Cs3CrO8 (I-42m)

This crystal was modelled from K3CrO8 (I-42m) by replacing K by Cs.

Method
We optimised the atoms and lattice with plane-wave PBEsol in VASP, keeping the symmetry. We then ran the hybrid HSE06 (Quantum ESPRESSO) on the result. For comparison we relaxed it with local-orbital LDA+U (SIESTA; U = 3 eV on Cr 3d).

Computing times, on virtual CPUs of a shared AMD EPYC server
Method | k-points | One run
PBEsol (VASP) | 6×6×6 | not given
LDA+U (SIESTA) | 6×6×6 | 3.1 min on 4 CPUs
r2SCAN (VASP) | 6×6×6 | not given
HSE06 (Quantum ESPRESSO) | 3×3×3 | not given
RS-DDH (VASP) | 3×3×3 | not given
PBEsol+DMFT (w2dynamics) | 6×6×6 | not given
One run is the wall time to compute the 12-atom cell from scratch, at fixed geometry with those k-points, plus any analysis of its bands, orbitals and charges, which differs between methods. One run of RS-DDH (VASP) leaves out the run for its permittivity. DMFT's k-points and times are for primitive cells, which can have fewer atoms, and one run covers its bands and all the iterations of its loop.

Bulk Cs3CrO8 was computed with parallel spins. At its relaxed geometry under PBEsol, one antiparallel start ends within 15 meV per magnetic atom, so the true order is left open.

Structure
Tetragonal, I-42m (No. 121), with a = 7.254 Å, c = 8.053 Å
O 8i (0.124, 0.124, 0.329), 8i (0.190, 0.190, 0.487)
Cs 2a (0, 0, 0), 4d (0, 1/2, 1/4)
Cr 2b (0, 0, 1/2)

Properties
Property | Method and value
Band gap (eV) | PBEsol gives 1.61, HSE06 gives 3.96, LDA+U gives 2.19
Formation energy (eV/atom) | PBEsol gives −1.252
Spin moment per atom (μB) | PBEsol gives 0.08, HSE06 gives 0.08, LDA+U gives 0.08
Volume per atom (Å³) | PBEsol gives 17.66, LDA+U gives 16.50

In PBEsol the valence edge is mainly Cr d and O p; the conduction edge is mainly Cr d. VdW-DF2 in the program VASP disagrees on the volume per atom, giving 19.35 Å³. The hybrid RS-DDH in the program VASP disagrees on the band gap, giving 5.23 eV. Dynamical mean-field theory (PBEsol+DMFT in w2dynamics; U = 5.7 eV and J = 0.7 eV on Cr d; a static U of 8 eV on O p) describes the paramagnet at 600 K. Such results depend on U and J, and a gap is typically 0.6 eV off. The paramagnet is an insulator, whose states are 81% Cr d just below the gap and 82% just above. It has a gap of about 1.8 eV and unscreened d moments of up to 1.1 μB.

Stability
At 0 K, the machine-learned potential SevenNet-0+D3(BJ) finds no imaginary vibration at the zone centre.